Relaxed structures: NiSe

Films of NiSe with (11-20) faces were cut to different thicknesses. Each has the bulk's composition, and bare surfaces. The in-plane lattice was held at the bulk's, and all atoms relaxed.

The (11-20) surface of NiSe (R3m), 4.9 Å film, relaxed in PBEsol (Quantum ESPRESSO):
6
Lattice="3.2881 0 0 -1.096 5.6771 0 0 0 16.3459" pbc="T T F"
Se -0.236 1.924 6.429
Ni 1.45 3.505 6.98
Ni 1.356 1.401 8.173
Se -0.13 4.772 8.173
Ni 1.45 3.505 9.366
Se -0.236 1.924 9.917

The (11-20) surface of NiSe (R3m), 9.8 Å film, relaxed in PBEsol (Quantum ESPRESSO):
12
Lattice="3.2881 0 0 -1.096 5.6771 0 0 0 21.2649" pbc="T T F"
Se -0.215 1.942 6.418
Ni 1.465 3.514 7.01
Se -0.137 4.772 8.067
Ni 1.377 1.388 8.168
Ni 1.382 3.553 9.471
Se -0.217 1.863 9.831
Se 0.879 4.701 11.434
Ni 0.286 0.714 11.794
Ni -0.815 4.226 13.097
Se 2.055 1.933 13.198
Ni 0.369 0.675 14.255
Se 0.881 4.781 14.847

The (11-20) surface of NiSe (R3m), 14.8 Å film, relaxed in PBEsol (Quantum ESPRESSO):
18
Lattice="3.2881 0 0 -1.096 5.6771 0 0 0 26.1838" pbc="T T F"
Se -0.196 1.933 6.421
Ni 1.486 3.505 7.005
Se -0.117 4.768 8.055
Ni 1.393 1.378 8.174
Ni 1.399 3.553 9.468
Se -0.203 1.867 9.829
Se 0.875 4.718 11.415
Ni 0.272 0.735 11.825
Se 1.976 1.94 13.092
Ni 2.464 4.24 13.092
Ni 0.272 0.735 14.358
Se 0.875 4.718 14.769
Se -0.203 1.867 16.355
Ni 1.399 3.553 16.716
Ni 1.393 1.378 18.01
Se -0.117 4.768 18.129
Ni 1.486 3.505 19.178
Se -0.196 1.933 19.763

The (11-20) surface of NiSe (R3m), 19.7 Å film, relaxed in PBEsol (Quantum ESPRESSO):
24
Lattice="3.2881 0 0 -1.096 5.6771 0 0 0 31.1028" pbc="T T F"
Se -0.19 1.931 6.422
Ni 1.491 3.504 7.007
Se -0.111 4.765 8.059
Ni 1.4 1.376 8.175
Ni 1.407 3.551 9.47
Se -0.194 1.864 9.829
Se 0.886 4.714 11.418
Ni 0.283 0.733 11.824
Se 1.984 1.938 13.084
Ni -0.812 4.232 13.098
Ni 0.282 0.736 14.353
Se 0.885 4.718 14.766
Se -0.211 1.88 16.337
Ni 1.378 3.574 16.75
Ni 1.38 1.393 18.005
Se -0.208 4.776 18.019
Ni 1.379 3.571 19.279
Se -0.21 1.876 19.685
Se 0.902 4.703 21.274
Ni 0.311 0.713 21.633
Ni -0.792 4.214 22.928
Se 2.081 1.927 23.044
Ni 0.395 0.666 24.096
Se 0.906 4.769 24.681
